Relaxed structures from a DFT study of W on C's site in SiC (F-43m)

They can include metastable forms and reference structures, such as a clean host or a free molecule. Learned potentials proposed many of the starting structures, and made any amorphous part.

A periodic cell (C35Si36W, charge +2), relaxed in r2SCAN:
72
Lattice="0 -4.3567 8.7134 8.7134 0 4.3567 -4.3567 8.7134 0" pbc="T T T"
Si 0.073 0.082 0.08
C -1.187 3.355 1.058
W 1.622 1.613 1.621
Si -2.243 4.418 2.188
Si 0.066 6.482 2.187
Si 2.366 -0.402 2.367
Si -0.392 2.364 2.356
C 3.259 1.089 3.248
C 1.101 3.261 3.24
C -1.194 1.064 3.344
C -1.088 5.444 3.273
C 3.273 5.456 3.271
C 1.108 7.621 3.268
C 1.053 -1.184 3.354
Si 6.513 2.183 4.341
Si -0.018 -0.002 4.371
Si 4.376 -0.017 4.355
Si 2.178 2.187 4.388
Si -0.013 4.354 4.362
Si 4.351 4.363 4.353
Si -2.178 6.479 4.424
Si 2.21 6.552 4.36
C 3.277 -1.091 5.441
C 1.076 1.11 5.413
C 5.437 1.095 5.437
C -1.095 3.258 5.442
C 3.273 3.268 5.438
C 1.129 5.429 5.406
C 5.413 5.474 5.441
C -3.276 5.418 5.479
C 3.277 7.649 5.469
Si -0.023 -2.179 6.52
Si 6.512 -0.006 6.531
Si 2.187 0.058 6.477
Si -0.007 2.179 6.534
Si 4.361 2.186 6.532
Si -2.179 4.332 6.538
Si 2.184 4.348 6.532
Si 0.064 6.529 6.477
Si 4.322 6.526 6.541
C 1.06 -1.009 7.524
C -1 5.408 7.533
C 5.44 -1.098 7.619
C -1.095 1.082 7.608
C 3.269 1.095 7.613
C 1.096 3.255 7.614
C 5.431 3.277 7.632
C 3.254 5.434 7.627
C -3.251 3.28 7.652
Si 2.366 -1.997 8.319
Si 6.535 -2.183 8.705
Si -0.005 0.018 8.7
Si 4.358 0.006 8.689
Si -2.182 2.159 8.698
Si 2.191 2.183 8.709
Si 0.035 4.342 8.709
Si 4.341 4.355 8.726
Si 6.465 2.183 8.769
C 5.46 -3.28 9.801
C 3.26 -1.113 9.803
C 7.606 -1.092 9.795
C 1.115 1.064 9.785
C 5.402 1.079 9.836
C -1.002 3.168 9.772
C 3.267 3.265 9.815
Si 4.413 -2.189 10.877
Si 2.195 0.046 10.885
Si 6.525 -0.004 10.888
Si 4.354 2.198 10.918
Si 2.204 4.36 10.908
C 7.639 -3.245 12.004
C 5.431 -1.085 11.976

A periodic cell (C35Si36W), relaxed in r2SCAN:
72
Lattice="0 -4.3567 8.7134 8.7134 0 4.3567 -4.3567 8.7134 0" pbc="T T T"
C -1.057 3.247 1.075
Si 0.137 2.036 2.04
Si -2.155 4.333 2.182
Si 2.171 4.389 2.198
Si -0.023 6.54 2.189
Si 2.345 -0.026 2.506
C 1.114 3.243 3.234
C -1.044 1.08 3.252
C -1.091 5.433 3.277
C 3.245 5.459 3.289
C 1.069 7.622 3.279
C 1.092 -1.124 3.352
C 3.376 1.141 3.428
Si 3.881 8.518 4.161
Si -2.145 2.183 4.34
Si -0.003 4.319 4.337
Si -0.002 0.014 4.382
Si 4.417 0.007 4.44
Si 2.19 2.222 4.386
Si 6.515 2.213 4.361
Si 4.342 4.375 4.372
Si -2.168 6.505 4.4
Si 2.098 6.472 4.373
C 1.088 1.127 5.443
C -1.094 3.264 5.444
C 3.277 -1.087 5.467
C 5.487 1.107 5.491
C 3.269 3.299 5.476
C -3.292 5.444 5.465
C 1.039 5.404 5.461
C 5.44 5.44 5.473
C 3.132 7.52 5.492
Si 2.186 0.051 6.508
Si -0.01 2.194 6.541
Si 4.367 2.203 6.547
Si -2.2 4.363 6.496
Si -0.008 -2.168 6.551
Si 4.348 -2.177 6.556
Si 6.54 0.007 6.574
Si 2.169 4.37 6.554
Si 4.361 6.546 6.554
C 5.436 -1.077 7.641
C 1.083 -1.008 7.583
C -1.101 1.109 7.628
C 3.272 1.115 7.619
C -3.318 3.236 7.605
C 1.074 3.276 7.631
C 5.457 3.276 7.636
C -1.105 5.443 7.625
C 3.258 5.46 7.641
Si 6.527 -2.157 8.725
Si 2.328 -1.866 8.675
Si -0.013 0.023 8.719
Si 4.4 0.078 8.713
Si -2.202 2.138 8.737
Si 2.162 2.183 8.708
Si 0.005 4.378 8.717
Si 4.344 4.362 8.714
W 1.565 -3.92 9.161
C 5.39 -3.235 9.782
C 7.616 -1.074 9.82
C 3.355 -0.93 9.84
C 1.072 1.107 9.81
C 5.471 1.135 9.803
C -1.088 3.273 9.807
C 3.238 3.276 9.79
Si 2.091 4.361 10.831
Si 4.336 -2.148 10.904
Si 6.526 0.023 10.899
Si 4.324 2.177 10.875
C 7.471 -3.229 11.876
C 5.433 -1.054 11.992

A periodic cell (C35Si36W, atomic moments summing to 1.3 μB), relaxed in r2SCAN:
72
Lattice="0 -4.3567 8.7134 8.7134 0 4.3567 -4.3567 8.7134 0" pbc="T T T"
C -1.059 3.246 1.068
Si 0.148 2.03 2.029
Si -2.156 4.332 2.18
Si 2.174 4.384 2.19
Si -0.015 6.528 2.199
Si 2.311 -0.125 2.562
C -1.046 1.078 3.247
C 1.112 3.243 3.225
C -1.093 5.426 3.283
C 3.25 5.461 3.282
C 1.073 7.619 3.276
C 1.065 -1.172 3.406
C 3.355 1.125 3.398
Si 3.971 8.586 4.23
Si -2.145 2.184 4.336
Si 0.002 4.316 4.335
Si -0.017 0.008 4.389
Si 4.412 0.006 4.423
Si 2.184 2.221 4.369
Si 6.508 2.21 4.358
Si 4.338 4.375 4.369
Si -2.174 6.481 4.425
Si 2.113 6.484 4.366
C 1.081 1.137 5.426
C -1.09 3.267 5.442
C 1.052 5.411 5.448
C 3.274 -1.083 5.459
C 5.474 1.107 5.488
C 3.263 3.294 5.468
C -3.296 5.426 5.484
C 5.436 5.44 5.473
C 3.14 7.54 5.482
Si 4.357 -2.169 6.544
Si 2.182 0.075 6.485
Si -0.013 2.195 6.538
Si 4.364 2.205 6.544
Si -2.201 4.351 6.506
Si 2.167 4.368 6.549
Si -0.018 -2.171 6.558
Si 6.534 0.005 6.569
Si 4.351 6.546 6.554
C 1.059 -0.955 7.536
C 5.437 -1.077 7.639
C -1.109 1.115 7.628
C 3.269 1.119 7.617
C -3.298 3.249 7.622
C 1.07 3.275 7.631
C 5.454 3.276 7.633
C -1.097 5.464 7.609
C 3.251 5.454 7.642
Si 2.299 -1.807 8.58
Si 6.523 -2.16 8.725
Si -0.021 0.032 8.712
Si 4.398 0.073 8.71
Si -2.209 2.142 8.739
Si 2.162 2.185 8.714
Si 0.011 4.376 8.72
Si 4.343 4.358 8.717
W 1.669 -3.876 9.209
C 5.399 -3.243 9.788
C 7.601 -1.077 9.824
C 3.341 -0.953 9.821
C 1.075 1.102 9.808
C 5.468 1.138 9.803
C -1.086 3.254 9.831
C 3.241 3.275 9.798
Si 2.103 4.357 10.847
Si 4.332 -2.155 10.896
Si 6.516 0.022 10.901
Si 4.336 2.19 10.888
C 7.481 -3.239 11.901
C 5.42 -1.059 11.989

A periodic cell (C35Si36W, charge -2), relaxed in r2SCAN:
72
Lattice="0 -4.3567 8.7134 8.7134 0 4.3567 -4.3567 8.7134 0" pbc="T T T"
C -1.04 3.229 1.058
Si 0.202 1.97 1.973
Si -2.144 4.321 2.173
Si -0.015 6.524 2.19
Si 2.291 -0.105 2.526
C -1.024 1.066 3.233
C 1.123 3.225 3.205
C -1.086 5.413 3.284
C 3.252 5.457 3.275
C 1.073 7.611 3.273
C 1.085 -1.169 3.423
C 3.355 1.109 3.411
Si -2.129 2.169 4.33
Si 6.511 2.202 4.347
Si 0.01 4.3 4.327
Si 4.017 8.605 4.257
Si -0.005 -0.002 4.394
Si 4.414 0 4.424
Si 2.192 2.211 4.365
Si 4.342 4.372 4.364
Si -2.166 6.479 4.428
Si 2.115 6.484 4.36
C 1.086 1.136 5.423
C -1.085 3.257 5.437
C 1.06 5.397 5.432
C 3.284 -1.086 5.461
C 5.481 1.105 5.483
C 3.264 3.291 5.466
C -3.298 5.423 5.472
C 5.435 5.421 5.476
C 3.127 7.539 5.466
Si 2.19 0.075 6.486
Si -0.014 2.189 6.54
Si 4.37 2.201 6.537
Si -2.21 4.358 6.5
Si 2.169 4.373 6.546
Si 0.012 6.531 6.539
Si 4.377 6.58 6.531
Si 0.003 -2.194 6.589
Si 6.543 0 6.558
C 1.073 -0.941 7.54
C 5.448 -1.077 7.635
C -1.113 1.115 7.629
C 3.277 1.122 7.611
C -3.303 3.223 7.59
C 1.069 3.274 7.629
C 5.464 3.267 7.631
C -1.069 5.47 7.578
C 3.262 5.461 7.627
Si 2.279 -1.848 8.596
Si 6.534 -2.163 8.726
Si -0.014 0.035 8.706
Si 4.4 0.07 8.701
Si 2.16 2.181 8.709
Si 0.009 4.391 8.731
Si 4.348 4.361 8.71
Si -2.226 2.145 8.751
W 1.754 -3.948 9.134
C 5.413 -3.24 9.788
C 7.614 -1.088 9.834
C 3.339 -0.943 9.803
C 1.081 1.095 9.807
C 5.477 1.126 9.792
C -1.057 3.227 9.839
C 3.241 3.27 9.787
Si 2.104 4.353 10.848
Si 4.304 -2.175 10.875
Si 2.184 0.024 10.894
Si 6.518 0.017 10.898
Si 4.35 2.188 10.879
C 7.472 -3.258 11.907
C 5.413 -1.069 11.979

A periodic cell (C35Si36W, charge -2, atomic moments summing to 1 μB), relaxed in r2SCAN:
72
Lattice="0 -4.3567 8.7134 8.7134 0 4.3567 -4.3567 8.7134 0" pbc="T T T"
C -1.049 3.238 1.065
Si 0.174 1.993 1.998
Si -2.147 4.326 2.174
Si 2.184 4.379 2.187
Si -0.013 6.524 2.19
Si 2.315 -0.075 2.514
C -1.031 1.071 3.242
C 1.12 3.23 3.216
C -1.086 5.42 3.279
C 3.258 5.454 3.276
C 1.072 7.611 3.272
C 1.09 -1.157 3.387
C 3.368 1.116 3.416
Si 3.94 8.571 4.219
Si -2.131 2.175 4.329
Si 6.515 2.207 4.349
Si 0.01 4.307 4.326
Si -0.002 0 4.382
Si 4.42 -0.001 4.427
Si 2.194 2.211 4.369
Si 4.346 4.369 4.36
Si -2.164 6.488 4.413
Si 2.11 6.472 4.356
C 1.091 1.128 5.431
C -1.082 3.257 5.435
C 1.055 5.396 5.442
C 3.284 -1.091 5.463
C 5.489 1.101 5.485
C 3.272 3.29 5.464
C -3.291 5.428 5.47
C 5.44 5.432 5.467
C 3.126 7.518 5.477
Si 4.366 -2.181 6.547
Si 2.194 0.059 6.495
Si -0.008 2.191 6.539
Si 4.372 2.2 6.539
Si -2.19 4.353 6.496
Si 2.175 4.364 6.549
Si 4.364 6.556 6.544
Si -0.006 -2.179 6.565
Si 6.547 -0.003 6.568
C 5.447 -1.079 7.636
C 1.079 -0.973 7.553
C -1.103 1.106 7.623
C 3.279 1.116 7.612
C -3.294 3.241 7.607
C 1.08 3.272 7.629
C 5.465 3.269 7.628
C -1.079 5.449 7.592
C 3.264 5.454 7.633
Si 2.311 -1.849 8.622
Si 6.532 -2.162 8.718
Si -0.01 0.022 8.708
Si 4.405 0.071 8.705
Si -2.202 2.141 8.737
Si 2.171 2.185 8.704
Si 0.003 4.374 8.718
Si 4.349 4.353 8.708
W 1.648 -3.902 9.157
C 5.4 -3.246 9.778
C 7.615 -1.085 9.822
C 3.354 -0.938 9.817
C 1.086 1.097 9.804
C 5.479 1.134 9.798
C -1.072 3.237 9.819
C 3.247 3.27 9.79
Si 2.099 4.349 10.838
Si 4.321 -2.165 10.886
Si 6.525 0.012 10.897
Si 4.344 2.19 10.885
C 7.47 -3.244 11.882
C 5.425 -1.067 11.981

A periodic cell (C35Si36W, charge -1, atomic moments summing to 0.7 μB), relaxed in r2SCAN:
72
Lattice="0 -4.3567 8.7134 8.7134 0 4.3567 -4.3567 8.7134 0" pbc="T T T"
C -1.05 3.239 1.067
Si 0.173 2 2.002
Si -2.15 4.328 2.178
Si 2.178 4.384 2.188
Si -0.017 6.53 2.192
Si 2.326 -0.067 2.531
C -1.034 1.075 3.241
C 1.118 3.235 3.219
C -1.089 5.423 3.282
C 3.248 5.46 3.281
C 1.071 7.617 3.277
C 1.087 -1.149 3.39
C 3.369 1.129 3.427
Si 3.951 8.585 4.212
Si -2.137 2.177 4.334
Si 0.004 4.31 4.332
Si -0.005 0.007 4.387
Si 4.417 0.005 4.435
Si 2.19 2.219 4.377
Si 6.509 2.211 4.353
Si 4.34 4.376 4.368
Si -2.168 6.491 4.416
Si 2.11 6.482 4.366
C 1.086 1.134 5.432
C -1.091 3.262 5.441
C 1.051 5.404 5.444
C 3.279 -1.085 5.464
C 5.483 1.108 5.489
C 3.266 3.298 5.472
C -3.297 5.433 5.472
C 5.436 5.433 5.474
C 3.132 7.536 5.476
Si 4.357 -2.179 6.546
Si 2.186 0.065 6.496
Si -0.013 2.193 6.539
Si 4.367 2.204 6.543
Si -2.203 4.363 6.499
Si 4.363 6.563 6.545
Si -0.009 -2.178 6.569
Si 6.542 0.006 6.566
Si 2.167 4.372 6.55
C 5.441 -1.075 7.636
C 1.076 -0.972 7.556
C -1.107 1.111 7.627
C 3.272 1.12 7.615
C -3.31 3.234 7.601
C 1.067 3.277 7.631
C 5.459 3.274 7.633
C -1.088 5.461 7.597
C 3.257 5.461 7.635
Si 2.297 -1.859 8.632
Si 6.527 -2.159 8.725
Si -0.014 0.028 8.712
Si 4.397 0.075 8.707
Si -2.209 2.137 8.743
Si 2.159 2.183 8.709
Si -0.002 4.388 8.725
Si 4.344 4.363 8.713
W 1.664 -3.942 9.161
C 5.396 -3.237 9.783
C 7.611 -1.079 9.825
C 3.343 -0.938 9.818
C 1.077 1.1 9.809
C 5.472 1.133 9.797
C -1.072 3.245 9.831
C 3.238 3.275 9.789
Si 2.092 4.358 10.838
Si 4.316 -2.16 10.889
Si 6.519 0.022 10.898
Si 4.335 2.186 10.879
C 7.46 -3.239 11.886
C 5.419 -1.058 11.985

A periodic cell (C35Si36W, charge +1, atomic moments summing to 0.6 μB), relaxed in r2SCAN:
72
Lattice="0 -4.3567 8.7134 8.7134 0 4.3567 -4.3567 8.7134 0" pbc="T T T"
C -1.064 3.252 1.074
Si 0.112 2.068 2.066
Si -2.16 4.336 2.182
Si 2.169 4.386 2.196
Si -0.014 6.532 2.196
Si 2.352 -0.1 2.551
C 1.109 3.249 3.238
C -1.054 1.081 3.254
C -1.091 5.433 3.277
C 3.248 5.458 3.285
C 1.076 7.622 3.276
C 1.073 -1.148 3.364
C 3.368 1.137 3.403
Si 3.913 8.532 4.171
Si -2.152 2.188 4.341
Si -0.002 4.324 4.34
Si -0.012 0.014 4.382
Si 4.419 0.007 4.43
Si 2.185 2.222 4.379
Si 6.513 2.212 4.363
Si 4.342 4.372 4.369
Si -2.17 6.491 4.408
Si 2.108 6.474 4.37
C 1.084 1.129 5.433
C -1.092 3.268 5.445
C 3.273 -1.086 5.46
C 5.48 1.106 5.488
C 3.267 3.294 5.469
C -3.291 5.435 5.472
C 1.045 5.413 5.462
C 5.44 5.441 5.468
C 3.152 7.533 5.491
Si -0.016 -2.165 6.537
Si 4.351 -2.169 6.549
Si 2.184 0.061 6.494
Si -0.008 2.194 6.538
Si 4.365 2.203 6.546
Si -2.199 4.351 6.499
Si 6.535 0.008 6.572
Si 2.171 4.365 6.551
Si 4.353 6.527 6.556
C 5.434 -1.08 7.639
C 1.066 -0.994 7.56
C -1.101 1.11 7.627
C 3.27 1.113 7.619
C -3.304 3.253 7.624
C 1.076 3.273 7.629
C 5.454 3.276 7.633
C -1.116 5.443 7.634
C 3.255 5.453 7.643
Si 2.332 -1.819 8.607
Si 6.527 -2.16 8.722
Si -0.019 0.026 8.718
Si 4.402 0.075 8.713
Si -2.202 2.135 8.73
Si 2.165 2.183 8.71
Si 0.017 4.37 8.712
Si 4.345 4.356 8.714
W 1.587 -3.868 9.221
C 5.397 -3.241 9.783
C 7.608 -1.073 9.816
C 3.348 -0.952 9.836
C 1.073 1.105 9.806
C 5.468 1.137 9.807
C -1.099 3.277 9.809
C 3.242 3.274 9.795
Si 2.101 4.359 10.833
Si 4.35 -2.148 10.904
Si 6.523 0.022 10.899
Si 4.327 2.18 10.88
C 7.489 -3.229 11.887
C 5.432 -1.057 11.991

A periodic cell (C35Si36W, charge +3, atomic moments summing to 0.7 μB), relaxed in r2SCAN:
72
Lattice="0 -4.3567 8.7134 8.7134 0 4.3567 -4.3567 8.7134 0" pbc="T T T"
Si 0.071 0.079 0.077
C -1.187 3.349 1.054
W 1.74 1.736 1.742
Si -2.244 4.412 2.188
Si 0.059 6.487 2.189
Si 2.321 -0.412 2.325
Si -0.408 2.324 2.316
C 3.255 1.088 3.244
C 1.102 3.26 3.236
C 1.049 -1.184 3.347
C -1.193 1.059 3.338
C -1.09 5.442 3.269
C 3.278 5.461 3.276
C 1.108 7.621 3.266
Si 6.511 2.179 4.339
Si -0.019 -0.006 4.372
Si 4.377 -0.031 4.358
Si 2.178 2.187 4.426
Si -0.027 4.359 4.366
Si 4.352 4.362 4.355
Si -2.178 6.479 4.419
Si 2.208 6.556 4.361
C 3.272 -1.094 5.44
C 1.073 1.105 5.42
C 5.431 1.092 5.432
C -1.095 3.255 5.442
C 3.275 3.271 5.443
C 1.127 5.427 5.403
C 5.415 5.468 5.439
C -3.277 5.419 5.473
C 3.286 7.657 5.47
Si -0.026 -2.18 6.511
Si 6.505 -0.012 6.529
Si 2.188 0.052 6.482
Si -0.009 2.179 6.538
Si 4.361 2.182 6.535
Si -2.181 4.33 6.529
Si 2.18 4.349 6.535
Si 0.057 6.529 6.478
Si 4.32 6.516 6.54
C 1.057 -1.016 7.525
C -1.005 5.404 7.536
C 5.439 -1.102 7.619
C -1.096 1.08 7.607
C 3.265 1.093 7.613
C 1.095 3.256 7.614
C 5.432 3.274 7.63
C 3.253 5.432 7.625
C -3.247 3.29 7.66
Si 2.324 -2.039 8.307
Si 6.539 -2.184 8.702
Si -0.007 0.018 8.697
Si 4.362 0.01 8.677
Si -2.182 2.152 8.695
Si 2.191 2.188 8.706
Si 0.037 4.339 8.708
Si 4.341 4.354 8.723
Si 6.465 2.184 8.763
C 5.468 -3.283 9.8
C 3.255 -1.116 9.804
C 7.604 -1.093 9.793
C 1.109 1.073 9.782
C 5.4 1.075 9.835
C -1.01 3.171 9.77
C 3.269 3.265 9.814
Si 4.448 -2.189 10.878
Si 6.529 -0.003 10.884
Si 2.195 0.084 10.884
Si 4.356 2.203 10.914
Si 2.211 4.355 10.909
C 7.647 -3.243 12.011
C 5.434 -1.082 11.978

A periodic cell (C35Si36W, charge +4), relaxed in r2SCAN:
72
Lattice="0 -4.3567 8.7134 8.7134 0 4.3567 -4.3567 8.7134 0" pbc="T T T"
Si -0.001 0.001 -0.001
C -1.177 3.33 1.057
W 1.904 1.904 1.909
Si 2.221 -0.367 2.227
Si -0.37 2.222 2.217
Si -2.232 4.395 2.188
Si 0.035 6.5 2.186
C 1.052 -1.176 3.327
C -1.183 1.058 3.321
C 3.266 1.103 3.26
C 1.115 3.274 3.251
C -1.091 5.439 3.263
C 3.292 5.477 3.288
C 1.1 7.619 3.262
Si 6.509 2.178 4.344
Si -0.018 -0.008 4.364
Si 4.378 -0.05 4.369
Si -0.045 4.37 4.375
Si 4.361 4.368 4.365
Si -2.182 6.486 4.399
Si 2.193 6.553 4.362
Si 2.189 2.196 4.509
C 3.263 -1.099 5.437
C 1.072 1.096 5.436
C 5.426 1.09 5.43
C -1.091 3.249 5.439
C 1.117 5.429 5.41
C 5.425 5.461 5.444
C 3.286 3.287 5.467
C -3.276 5.42 5.46
C 3.28 7.649 5.474
Si -0.025 -2.18 6.494
Si 2.185 0.029 6.497
Si 6.496 -0.017 6.532
Si -0.01 2.181 6.546
Si 4.366 2.181 6.547
Si -2.181 4.33 6.512
Si 2.173 4.36 6.547
Si 0.033 6.527 6.489
Si 4.323 6.504 6.541
C 1.055 -1.039 7.533
C -1.028 5.405 7.545
C 5.433 -1.107 7.618
C -1.091 1.079 7.609
C 3.259 1.088 7.614
C -3.239 3.282 7.649
C 1.09 3.261 7.615
C 5.437 3.27 7.629
C 3.253 5.435 7.625
Si 2.222 -2.138 8.35
Si 6.544 -2.181 8.696
Si -0.008 0.009 8.695
Si 4.371 0.018 8.662
Si -2.178 2.14 8.695
Si 2.188 2.193 8.7
Si 6.479 2.183 8.745
Si 0.025 4.34 8.706
Si 4.343 4.352 8.715
C 5.475 -3.284 9.796
C 3.263 -1.103 9.813
C 7.605 -1.09 9.786
C 1.098 1.087 9.779
C 5.409 1.073 9.827
C -1.031 3.183 9.771
C 3.271 3.263 9.807
Si 4.519 -2.176 10.888
Si 6.541 0.004 10.878
Si 2.202 0.161 10.891
Si 4.36 2.201 10.898
Si 2.206 4.34 10.899
C 7.641 -3.243 12
C 5.453 -1.067 11.987

A periodic cell (C71Si72W, charge +2), relaxed in r2SCAN:
144
Lattice="-8.7134 -6.535 6.535 -8.7134 -6.535 -6.535 8.7134 -6.535 6.535" pbc="T T T"
C -9.778 -7.6 -5.42
Si -6.355 -6.924 -4.171
C -5.46 -5.438 -3.276
C -7.655 -7.718 -3.18
Si -10.89 -8.712 -2.179
Si -4.347 -6.557 -2.164
Si -6.532 -8.777 -2.111
Si -8.723 -6.544 -2.146
C -9.81 -11.982 -1.085
C -11.978 -9.803 -1.091
C -7.634 -9.834 -1.057
C -3.278 -9.8 -1.094
C -9.809 -7.632 -1.078
C -5.452 -7.628 -1.082
C -3.278 -5.438 -1.098
Si -8.721 -13.067 0.004
Si -10.884 -10.887 0.002
Si -6.535 -10.908 0.015
Si -2.202 -10.89 -0.014
Si -8.716 -8.722 0.014
Si -4.361 -8.716 0.005
Si -0.01 -8.683 -0.007
Si -6.537 -6.54 0.015
Si -2.185 -6.527 -0.006
Si -4.354 -4.349 0.006
Si -2.157 -2.159 0.007
Si 0.083 -12.987 0.084
C -9.809 -14.157 1.089
C -11.977 -11.985 1.088
C -7.629 -11.981 1.091
C -3.267 -11.979 1.093
C -9.808 -9.802 1.1
C -5.446 -9.808 1.09
C -1.184 -9.717 1.061
C -7.623 -7.63 1.093
C -3.297 -7.595 1.079
C 1.081 -7.616 1.086
C -5.455 -5.432 1.089
C -1.087 -5.443 1.076
C -3.257 -3.259 1.084
C 1.089 -3.268 1.095
W 1.624 -11.441 1.638
Si -10.883 -13.071 2.185
Si -6.535 -13.057 2.165
Si -2.202 -13.086 2.182
Si -13.014 -10.892 2.18
Si -8.713 -10.887 2.185
Si -4.361 -10.892 2.18
Si -10.885 -8.708 2.189
Si -6.535 -8.721 2.178
Si 2.173 -8.655 2.178
Si -2.244 -8.649 2.188
Si -8.709 -6.542 2.183
Si -4.373 -6.521 2.171
Si -0.009 -6.522 2.178
Si -2.168 -4.356 2.161
Si 2.171 -4.361 2.187
Si -0.017 -2.201 2.183
Si -0.393 -10.708 2.365
C -7.634 -14.129 3.238
C -3.244 -5.451 3.236
C -11.978 -14.163 3.269
C -3.278 -14.166 3.272
C -9.807 -11.973 3.271
C -5.445 -11.982 3.264
C -11.98 -9.795 3.277
C -7.622 -9.797 3.275
C -3.277 -9.797 3.276
C 1.092 -9.813 3.259
C -9.795 -7.62 3.28
C -5.445 -7.628 3.258
C -1.096 -7.618 3.266
C 3.268 -7.621 3.277
C 1.081 -5.446 3.273
C -1.097 -3.278 3.272
C 3.27 -3.278 3.278
C -1.184 -12.01 3.356
Si -6.532 -15.184 4.294
Si -6.536 -6.55 4.334
Si -4.296 -4.346 4.295
Si -10.89 -15.252 4.36
Si -8.716 -13.058 4.351
Si -4.361 -13.068 4.356
Si -10.884 -10.883 4.364
Si -6.535 -10.895 4.351
Si -2.244 -10.885 4.424
Si 2.172 -10.893 4.418
Si -8.703 -8.698 4.374
Si -4.369 -8.711 4.361
Si -0.027 -8.701 4.371
Si 4.363 -8.705 4.366
Si -2.179 -6.529 4.359
Si 2.172 -6.53 4.363
Si -0.008 -4.364 4.365
Si 4.359 -4.37 4.363
C -7.656 -16.252 5.353
C -5.452 -14.155 5.444
C -9.809 -14.15 5.44
C -7.623 -11.978 5.443
C -5.446 -9.813 5.444
C 3.269 -9.794 5.45
C -3.265 -7.628 5.443
C 1.082 -7.63 5.442
C -5.363 -5.474 5.353
C -9.779 -18.491 5.471
C -3.298 -11.993 5.477
C 1.081 -11.986 5.456
C -9.795 -9.792 5.453
C -1.096 -9.806 5.454
C -7.6 -7.601 5.471
C 5.456 -7.619 5.453
C 3.266 -5.452 5.45
Si -6.355 -17.244 6.147
Si -4.348 -15.236 6.515
Si -6.537 -13.058 6.532
Si -2.185 -13.078 6.546
Si -8.709 -10.889 6.531
Si -0.009 -10.894 6.55
Si -6.536 -8.738 6.523
Si -2.179 -8.713 6.542
Si 2.172 -8.708 6.542
Si -4.331 -6.541 6.53
Si 4.358 -6.537 6.535
Si -4.373 -10.899 6.551
C -5.461 -16.35 7.634
C -3.279 -14.17 7.634
C -5.455 -11.984 7.638
C -1.087 -11.996 7.629
C -3.244 -9.836 7.621
C 1.081 -9.799 7.625
C -5.363 -7.718 7.598
C 3.266 -7.622 7.62
Si -4.354 -13.066 8.723
Si -2.169 -10.911 8.717
Si 2.171 -10.885 8.711
Si -4.296 -8.778 8.727
Si -0.008 -8.707 8.708
Si 4.359 -8.71 8.701
C -3.257 -11.987 9.814
C 1.09 -11.978 9.804
C -1.097 -9.799 9.794
C 3.27 -9.795 9.793
Si -2.158 -13.065 10.913
Si -0.016 -10.889 10.869
